Relaxed structures: Sn3S2Se4

In Sn3S2Se4, one Sn atom in 12 (site 3 of 3) was replaced by Sb or Hf. All runs used one cell of 36 atoms, in which the atoms and the lattice relaxed.

Sn3S2Se4 (P3m1), relaxed in PBE+D3(BJ) (GPAW):
{"group": "P3m1", "cell": {"a": 3.777, "c": 17.96}, "sites": [["S", "1a", 0, 0, 0.0826], ["S", "1a", 0, 0, 0.7536], ["Se", "1a", 0, 0, 0.4203], ["Se", "1c", "2/3", "1/3", 0.2413], ["Se", "1c", "2/3", "1/3", 0.5839], ["Se", "1c", "2/3", "1/3", 0.913], ["Sn", "1b", "1/3", "2/3", 0.0019], ["Sn", "1b", "1/3", "2/3", 0.3305], ["Sn", "1b", "1/3", "2/3", 0.6729]]}

Sb substituting for Sn (site 3 of 3) in Sn3S2Se4 (P3m1), 1 in 12, spin-polarized, relaxed in PBE+D3(BJ) (GPAW):
{"group": "P3m1", "cell": {"a": 7.56, "c": 17.893}, "sites": [["S", "1b", "1/3", "2/3", 0.2458], ["S", "1b", "1/3", "2/3", 0.9173], ["S", "3d", 0.3332, 0.1666, 0.2457], ["S", "3d", 0.3333, 0.1667, 0.9175], ["Sb", "1a", 0, 0, 0.6693], ["Se", "1b", "1/3", "2/3", 0.5798], ["Se", "1c", "2/3", "1/3", 0.0877], ["Se", "1c", "2/3", "1/3", 0.4164], ["Se", "1c", "2/3", "1/3", 0.7587], ["Se", "3d", 0.1666, 0.3333, 0.0878], ["Se", "3d", 0.1666, 0.3333, 0.416], ["Se", "3d", 0.169, 0.338, 0.7604], ["Se", "3d", 0.3385, 0.1692, 0.5779], ["Sn", "1a", 0, 0, 0.3266], ["Sn", "1a", 0, 0, 0.9986], ["Sn", "3d", 0, 0.5, 0.3266], ["Sn", "3d", 0.5, 0, 0.9986], ["Sn", "3d", 0.5, 0.0001, 0.6694]]}

Hf substituting for Sn (site 3 of 3) in Sn3S2Se4 (P3m1), 1 in 12, relaxed in PBE+D3(BJ) (GPAW):
{"group": "P3m1", "cell": {"a": 7.54, "c": 17.972}, "sites": [["Hf", "1a", 0, 0, 0.6688], ["S", "1b", "1/3", "2/3", 0.2462], ["S", "1b", "1/3", "2/3", 0.9178], ["S", "3d", 0.3324, 0.1662, 0.2461], ["S", "3d", 0.3339, 0.1669, 0.9174], ["Se", "1b", "1/3", "2/3", 0.5805], ["Se", "1c", "2/3", "1/3", 0.0872], ["Se", "1c", "2/3", "1/3", 0.4157], ["Se", "1c", "2/3", "1/3", 0.7583], ["Se", "3d", 0.1639, 0.3277, 0.7591], ["Se", "3d", 0.1662, 0.3324, 0.0873], ["Se", "3d", 0.1669, 0.3338, 0.4162], ["Se", "3d", 0.3288, 0.1644, 0.5792], ["Sn", "1a", 0, 0, 0.3271], ["Sn", "1a", 0, 0, 0.998], ["Sn", "3d", 0.0002, 0.5001, 0.6697], ["Sn", "3d", 0.0006, 0.5003, 0.9984], ["Sn", "3d", 0.5002, 0.0004, 0.3269]]}
